Monoclinic Pb5S4Se from first principles

The starting structure is that of PbS (Fm-3m), with 1/5 of the S replaced by Se in one ordered arrangement.

Method
We optimised the atoms and lattice with plane-wave PBE in VASP, keeping the symmetry. We then ran the hybrid HSE06@PBE (GPAW) on the result.

Computing times, on virtual CPUs of a shared server
Method | k-points | One run
PBE (VASP) | 6×6×6 | not given
HSE06@PBE (GPAW) | 3×3×3 | 11 min on 4 CPUs
One run is the wall time to compute the 10-atom cell from scratch, at fixed geometry with those k-points, plus any analysis of its bands, orbitals and charges, which differs between methods.

The HSE06@PBE k-mesh misses a band edge, which was reached by a step of 0.55 eV along the PBE bands. Spin-orbit coupling is left out of the properties listed below, though the crystal holds Pb. The formation energy's elemental references include the S8 molecule.

Structure
The crystal is monoclinic (C2/m). Its primitive cell in JSON:
{"lattice_angstrom": [[0.0, -4.2772, 0.0], [-7.0922, 2.1386, 0.0009], [-1.9331, 2.1386, -9.123]], "species": ["S", "S", "S", "S", "Se", "Pb", "Pb", "Pb", "Pb", "Pb"], "fractional": [[0.2015, 0.1061, 0.2969], [0.7985, 0.8939, 0.7031], [0.4024, 0.7029, 0.1019], [0.5976, 0.2971, 0.8981], [0.0, 0.5, 0.5], [0.0, 0.0, 0.0], [0.6031, 0.8109, 0.3953], [0.2023, 0.5996, 0.805], [0.7977, 0.4004, 0.195], [0.3969, 0.1891, 0.6047]]}

Properties
Property | Method and value
Band gap (eV) | PBE gives 0.48, HSE06@PBE gives 0.87
Formation energy (eV/atom) | PBE gives −0.547
Volume per atom (Å³) | PBE gives 27.68

In PBE the gap is direct; the valence edge is mainly S p and Pb s; the conduction edge is mainly Pb p and S s. The machine-learned potential PET-MAD-S 1.6 disagrees on the formation energy, giving −0.701 eV/atom.

Stability
The polar vibrations of monochalcogenides of Ge, Sn or Pb are sensitive to the pseudopotential, the basis and, with a narrow gap or none, the k-mesh. Under one functional, two programs can differ on them by tens of cm⁻¹, and even on whether the cell is stable, so a difference between methods needn't come from the functional. At 0 K, PBE finds no imaginary vibration at the zone centre.